Relaxed structures: LiFeNbO4

In LiFeNbO4, the spins of the Fe atoms were started parallel, alternating in sign from one plane of Fe to the next, or absent. Indices refer to the conventional cell of the ordered crystal (Imma). The atoms, the lattice and the sizes of the moments relaxed in each state.

LiFeNbO4 (Imma), spins ferromagnetic, unstable to distortion according to a learned potential, relaxed in PBE (VASP):
{"group": "Imma", "cell": {"a": 5.99, "b": 6.163, "c": 8.744}, "sites": [["Fe", "4d", 0.25, 0.25, 0.75], ["Li", "4e", 0, 0.25, 0.1394], ["Nb", "4b", 0, 0, 0.5], ["O", "8h", 0, 0.0207, 0.7273], ["O", "8i", 0.2231, 0.25, 0.4977]]}

LiFeNbO4 (Imma), spins alternating (110) planes, relaxed in PBE (VASP):
{"group": "Imma", "cell": {"a": 6.075, "b": 6.155, "c": 8.669}, "sites": [["Fe", "4d", 0.25, 0.25, 0.75], ["Li", "4e", 0, 0.25, 0.3609], ["Nb", "4a", 0, 0, 0], ["O", "8h", 0, 0.0235, 0.7702], ["O", "8i", 0.2196, 0.25, 0.0053]]}

LiFeNbO4 (Imma), no spin, relaxed in PBE (VASP):
{"group": "Imma", "cell": {"a": 6.053, "b": 6.158, "c": 7.798}, "sites": [["Fe", "4d", 0.25, 0.25, 0.75], ["Li", "4e", 0, 0.25, 0.3798], ["Nb", "4a", 0, 0, 0], ["O", "8h", 0, 0.0355, 0.744], ["O", "8i", 0.2209, 0.25, 0.0048]]}
